HfTiTe4 (Cmmm)

This crystal was modelled from HfTiSe4 (Cmmm; itself made from TiO2 by substitution) by replacing Se by Te.

The geometry is from r2SCAN (VASP, 450 eV cutoff) under symmetry constraints. Single-point runs followed with TPSS (VASP). Values from PBEsol (VASP) and the machine-learned potential MACE-MPA-0 follow a separate relaxation.

Computing times, on virtual CPUs of a shared Intel Xeon server
Method | k-points | One run
r2SCAN (VASP) | 6×6×11 | not given
r2SCAN (GPAW) | 6×6×11 | 3 min on 8 CPUs
PBEsol (VASP) | 6×6×11 | not given
TPSS (VASP) | 6×6×11 | not given
MACE-MPA-0 | n/a | under 1 s on 1 CPU
One run is the wall time to compute the 6-atom cell from scratch, at fixed geometry with those k-points, plus any analysis of its bands, orbitals and charges, which differs between methods.

The density of states is a broadened average over interpolated bands, and can be 20% or more from the value at the Fermi level itself.

The crystal is orthorhombic (Cmmm). Its primitive cell in POSCAR format:
HfTiTe4
1.0
4.8005 -4.8544 0
4.8005 4.8544 0
0 0 3.9367
Ti Te Hf
1 4 1
Direct
0 0 0.5
0.2937 0.7063 0.5
0.804 0.804 0
0.196 0.196 0
0.7063 0.2937 0.5
0.5 0.5 0

Formation energy (eV/atom): r2SCAN gives −0.760, PBEsol gives −0.610, MACE-MPA-0 gives −0.644
Volume per atom (Å³): r2SCAN gives 30.58, PBEsol gives 29.14, MACE-MPA-0 gives 30.53
Density of states at E_F (states/eV per atom): r2SCAN gives 0.22, PBEsol gives 0.34, TPSS gives 0.28

It has no band gap in r2SCAN, and the states at the Fermi level are mainly Ti d and Te p.

At 0 K, MACE-MPA-0 finds a vibration that is very soft or unstable.